Relaxed structures: In2Ga5P7

In In2Ga5P7, one In atom in 4 was replaced by Cd, Hf or Pb. All runs used one cell of 28 atoms, in which the atoms and the lattice relaxed.

In2Ga5P7 (Imm2), relaxed in PBEsol:
{"group": "Imm2", "cell": {"a": 3.928, "b": 27.63, "c": 5.549}, "sites": [["Ga", "2a", 0, 0, 0.0033], ["Ga", "4d", 0, 0.1368, 0], ["Ga", "4d", 0, 0.4315, 0.0026], ["In", "4d", 0, 0.2888, 0.9993], ["P", "2b", 0, 0.5, 0.2583], ["P", "4d", 0, 0.0688, 0.2591], ["P", "4d", 0, 0.2091, 0.2218], ["P", "4d", 0, 0.3638, 0.2614]]}

Cd substituting for In in In2Ga5P7 (Imm2), 1 in 4, relaxed in PBEsol:
28
Lattice="-3.874 -0.001 -5.5875 -3.872 0.0013 5.5861 -1.9375 13.8539 -2.7909" pbc="T T T"
P -5.812 13.848 -6.941
Ga -3.874 1.895 -5.56
Ga -7.749 13.839 -5.553
Ga -3.874 13.852 -5.554
P -3.898 8.065 -4.376
P -3.881 3.769 -4.133
P -7.74 11.94 -4.14
P -3.881 11.948 -4.141
Ga -5.81 3.777 -2.765
Ga -1.937 3.79 -2.792
Ga -5.811 11.96 -2.752
Ga -1.938 11.951 -2.775
Cd -5.81 8.007 -2.738
P -5.809 5.783 -1.592
P -1.937 5.792 -1.566
P -1.938 1.91 -1.352
P -5.81 10.09 -1.356
P -5.809 1.888 -1.349
P -1.937 10.084 -1.338
Ga -3.874 1.907 0.028
In -7.723 5.856 0.002
In -3.897 5.859 0.003
Ga -7.724 10.07 -0.004
Ga -3.897 10.066 -0.004
P -3.848 8.065 1.212
P -3.872 0.013 1.439
P -3.865 3.778 1.455
In -5.809 8.009 2.79

Hf substituting for In in In2Ga5P7 (Imm2), 1 in 4, spin-polarized, relaxed in PBEsol:
28
Lattice="-3.9179 0.0006 -5.5422 -3.9177 -0.0006 5.5421 -1.959 13.8573 -2.7726" pbc="T T T"
Ga -3.937 10.094 -5.553
Ga -3.923 1.897 -5.526
In -3.937 5.856 -5.543
Ga -7.833 13.84 -5.524
P -4.01 8.085 -4.305
P -3.919 -0.001 -4.113
P -3.92 3.775 -4.097
P -7.832 11.948 -4.102
P -3.922 11.961 -4.105
Ga -1.961 0.002 -2.753
Ga -5.876 3.743 -2.761
Ga -1.96 3.793 -2.771
Ga -5.876 11.97 -2.755
Ga -1.96 11.961 -2.762
Hf -5.876 7.988 -2.701
P -5.877 5.771 -1.564
P -1.959 5.806 -1.569
P -5.876 1.878 -1.329
P -1.96 1.911 -1.341
P -5.876 10.084 -1.317
P -1.959 10.083 -1.343
Ga -3.913 1.897 0.017
In -3.899 5.852 0
Ga -3.899 10.085 -0.01
P -3.826 8.079 1.239
P -3.916 0.004 1.434
P -3.916 3.773 1.447
In -5.877 8.015 2.722

Pb substituting for In in In2Ga5P7 (Imm2), 1 in 4, relaxed in PBEsol:
28
Lattice="-3.9307 -0.0006 -5.5521 -3.9303 0.0006 5.5518 -1.9653 13.9982 -2.7746" pbc="T T T"
P -5.899 13.99 -6.894
In -3.943 5.867 -5.555
Ga -3.932 1.9 -5.536
Ga -3.94 10.215 -5.547
Ga -7.861 13.972 -5.528
P -3.863 8.145 -4.41
P -3.938 3.78 -4.1
P -7.855 12.074 -4.104
P -3.938 12.102 -4.109
Ga -1.966 0.018 -2.756
Ga -5.896 3.72 -2.769
In -1.966 8.091 -2.773
Ga -1.966 12.088 -2.761
Ga -5.897 12.178 -2.759
Pb -5.894 8.086 -2.724
P -1.967 5.856 -1.566
P -5.893 5.678 -1.51
P -5.893 1.863 -1.327
P -1.968 1.936 -1.34
P -1.967 10.193 -1.338
P -5.894 10.371 -1.275
Ga -3.93 1.938 0.019
In -3.918 5.879 0.003
Ga -3.922 10.202 0.008
P -3.996 8.144 1.148
P -3.928 0.052 1.444
P -3.923 3.805 1.456
Ga -5.897 3.827 2.773
